Computed properties of Sr3Sc2O7 (I4/mmm)

Sr3Sc2O7 was modelled from Ba3Sc2O7 (I4/mmm) by replacing Ba by Sr.

Structure relaxed by r2SCAN in the program VASP. Relaxed separately: PBEsol (VASP), the machine-learned potential MACE-MPA-0 and LAK (VASP).

Computing times, on virtual CPUs of a shared Intel Xeon server
Method | k-points | One run
r2SCAN (VASP) | 7×7×7 | 3.1 min on 4 CPUs
PBEsol (VASP) | 7×7×7 | 4.8 min on 1 CPU
LAK (VASP) | 7×7×7 | 1.9 min on 12 CPUs
SCAN+rVV10 (VASP) | 7×7×7 | 3.8 min on 8 CPUs
MACE-MPA-0 | n/a | under 1 s on 1 CPU
One run is the wall time to compute the 12-atom cell from scratch, at fixed geometry with those k-points, plus any analysis of its bands, orbitals and charges, which differs between methods.

A machine-learned potential finds that this structure, once disturbed, distorts and gains at least 12 meV per atom. Optical values are for the mean permittivity over polarisations, from direct transitions, broadened by 0.1 eV or more, and lack excitons, local fields and phonons. They have a k-mesh of their own (10×10×10), which can leave them a few per cent off. Free electrons have Gaussian fillings of 0.2 eV here, and an assumed damping of 0.1 eV. In tests on transparent crystals, the index at 589 nm was typically 11% too high in PBEsol and 6% too high in r2SCAN. In tests on known metals, the reflectance of orange or red light was typically 5 points off, but up to 30 in coloured ones such as copper and gold. In tests on known crystals, the index and extinction at 193 nm were typically 0.1 off, and at times 0.6.

Formation energy (eV/atom): r2SCAN gives −3.036, PBEsol gives −2.865, MACE-MPA-0 gives −2.919, LAK gives −3.060
Volume per atom (Å³): r2SCAN gives 14.58, PBEsol gives 14.29, MACE-MPA-0 gives 14.83, LAK gives 14.91
Reflectance at 589 nm (%): r2SCAN gives 1.1, PBEsol gives 1.5
Refractive index at 589 nm: r2SCAN gives 1.04, PBEsol gives 1.15
Extinction coefficient at 193 nm: r2SCAN gives 0.66, PBEsol gives 0.96
Bulk modulus (GPa): MACE-MPA-0 gives 107

It has no band gap in r2SCAN, and the states at the Fermi level are mainly O p. The hybrid HSE06 in the program VASP has no result, as it failed a test of convergence.

At 0 K, MACE-MPA-0 finds a vibration that is very soft or unstable.

data_Sr3Sc2O7
_symmetry_space_group_name_H-M 'I4/mmm'
_symmetry_Int_Tables_number 139
_cell_length_a 4.101
_cell_length_b 4.101
_cell_length_c 20.805
_cell_angle_alpha 90
_cell_angle_beta 90
_cell_angle_gamma 90
loop_
_atom_site_label
_atom_site_fract_x
_atom_site_fract_y
_atom_site_fract_z
O1 0 0 0.5
O2 0 0 0.2997
O3 0 0.5 0.0975
Sc1 0 0 0.4005
Sr1 0 0 0
Sr2 0 0 0.183